Crystal record: LaScO2S (Cmcm)

This crystal was derived from LaScO2Se (Cmcm) by replacing Se by S.

How was it computed?
The geometry is from HSE06 (VASP, 520 eV cutoff) under symmetry constraints. Single-point runs followed with r2SCAN+rVV10 (VASP). Values from r2SCAN (VASP) and the machine-learned potential SevenNet-0 follow a separate relaxation.

Computing times, on virtual CPUs of a shared AMD EPYC server
Method | k-points | One run
HSE06 (VASP) | 3×3×3 | 6.5 min on 16 CPUs
r2SCAN (VASP) | 5×5×5 | 4.3 min on 2 CPUs
r2SCAN+rVV10 (VASP) | 5×5×5 | 8.7 min on 1 CPU
MN15-L (VASP) | 5×5×5 | 16 min on 4 CPUs
MN12-SX (VASP) | 3×3×3 | 7.2 min on 12 CPUs
HSE06+BSE (VASP) | 5×5×5 | 22 min on 16 CPUs
SevenNet-0 | n/a | under 1 s on 1 CPU
One run is the wall time to compute the 10-atom cell from scratch, at fixed geometry with those k-points, plus any analysis of its bands, orbitals and charges, which differs between methods. Semilocal runs correct the energies, forces and stresses of HSE06 (VASP) for a coarse k-mesh, and a single run's time leaves them out. The time of a method with +BSE in its name includes its semilocal bands and screening, but not the run whose gap it borrows.

A machine-learned potential finds that this structure, once disturbed, distorts and gains at least 41 meV per atom. The formation energy's elemental references include the S8 molecule. The HSE06 k-mesh is coarse, which can put its gap about 0.05 eV off.

Where are the atoms?
The crystal is orthorhombic, Cmcm (No. 63), with a = 5.381 Å, b = 12.045 Å, c = 5.314 Å. Its sites are O 8e (0.262, 0, 0); Sc 4c (0, 0.5706, 1/4); S 4c (0, 0.2502, 1/4); La 4c (0, 0.1165, 3/4). La has 4 O at 2.39 and 4 S at 3.11 to 3.13 Å; Sc has 4 O at 2.03 Å.

What does the calculation predict?
Property | Method and value
Band gap (eV) | HSE06 gives 3.57, r2SCAN gives 2.94, r2SCAN+rVV10 gives 2.93
Formation energy (eV/atom) | HSE06 gives −3.195, r2SCAN gives −3.318, SevenNet-0 gives −3.023
Volume per atom (Å³) | HSE06 gives 17.22, r2SCAN gives 17.29, SevenNet-0 gives 17.46
Harmonic-mean electron mass (m_e) | r2SCAN gives 0.853
Harmonic-mean hole mass (m_e) | r2SCAN gives 0.71

In HSE06 the gap is indirect; the valence edge is mainly S p.

What is known of its stability?
At 0 K, SevenNet-0 finds it unstable against strain.